Relaxed structures: Mn3Ir

Biaxial strain was applied to Mn3Ir in the (11-20) plane. Positive strain is tensile. The atoms and the rest of the lattice relaxed, so that the only stress is the imposed one.

Mn3Ir (P63/mmc), -0.8% biaxial strain in the (11-20) plane, relaxed in PBEsol (VASP):
{"group": "Cmcm", "cell": {"a": 5.14, "b": 8.775, "c": 3.964}, "sites": [["Ir", "4c", 0, 0.3346, 0.75], ["Mn", "4c", 0, 0.157, 0.25], ["Mn", "8g", 0.2339, 0.0789, 0.75]]}

Mn3Ir (P63/mmc), +0.8% biaxial strain in the (11-20) plane, relaxed in PBEsol (VASP):
{"group": "Cmcm", "cell": {"a": 5.077, "b": 8.917, "c": 4.027}, "sites": [["Ir", "4c", 0, 0.3322, 0.25], ["Mn", "4c", 0, 0.1564, 0.75], ["Mn", "8g", 0.236, 0.0779, 0.25]]}

Mn3Ir (P63/mmc), +1.6% biaxial strain in the (11-20) plane, relaxed in PBEsol (VASP):
{"group": "Cmcm", "cell": {"a": 5.049, "b": 8.987, "c": 4.059}, "sites": [["Ir", "4c", 0, 0.3311, 0.25], ["Mn", "4c", 0, 0.156, 0.75], ["Mn", "8g", 0.2366, 0.0774, 0.25]]}

Mn3Ir (P63/mmc), +1.6% biaxial strain in the (11-20) plane, other dimensions held, relaxed in PBEsol (VASP):
{"group": "Cmcm", "cell": {"a": 5.107, "b": 8.987, "c": 4.059}, "sites": [["Ir", "4c", 0, 0.332, 0.25], ["Mn", "4c", 0, 0.1559, 0.75], ["Mn", "8g", 0.2353, 0.0776, 0.25]]}
